Trigonal Pb3P2As4Cl4 from first principles

Pb3P2As4Cl4 was modelled from Ba3P2As4I4 (P3m1; itself made from Ba3P2S8 by substitution) by replacing Ba by Pb, then replacing I by Cl.

VASP relaxed the cell in rev-vdW-DF2, with PBE PAW potentials (P, Cl, As, Pb_d), a 450 eV cutoff, Gaussian smearing of 0.1 eV.

Computing times, on virtual CPUs of a shared server
Method | k-points | One run
rev-vdW-DF2 (VASP) | 5×5×3 | 3.7 min on 6 CPUs
r2SCAN (VASP) | 5×5×3 | 4.6 min on 4 CPUs
One run is the wall time to compute the 13-atom cell from scratch, at fixed geometry with those k-points, plus any analysis of its bands, orbitals and charges, which differs between methods.

An atom moved by 1.1 Å as the cell relaxed, so its bonds may not be those that it was built with. A machine-learned potential finds that this structure, once disturbed, distorts and gains at least 176 meV per atom. The density of states is a broadened average over interpolated bands, and can be 20% or more from the value at the Fermi level itself. The formation energy's elemental references include orthorhombic P.

The crystal is trigonal (P3m1). Its primitive cell in extended XYZ format, in Å:
13
Lattice="6.4088 0 0 -3.2044 5.5502 0 0 0 9.7725" pbc="T T T"
P 0 0 1.766
P 3.204 1.85 7.808
As 0 2.015 3.067
As 0 0 9.325
As 1.459 4.543 3.067
As -1.459 4.543 3.067
Cl 3.204 0.026 6.724
Cl 4.784 2.762 6.724
Cl 3.204 1.85 1.022
Cl 1.625 2.762 6.724
Pb 3.204 1.85 3.622
Pb 0 0 5.21
Pb 0 3.7 0.508

Formation energy (eV/atom): rev-vdW-DF2 gives −0.162
Volume per atom (Å³): rev-vdW-DF2 gives 26.74
Density of states within 0.4 eV of E_F (states/eV per atom): rev-vdW-DF2 gives 0.22

It has no band gap in rev-vdW-DF2, and the states at the Fermi level are mainly As p and Pb p. With 7×7×4 k-points in place of 5×5×3, rev-vdW-DF2 gives a density of states within 0.4 eV of E_F of 0.19 states/eV per atom.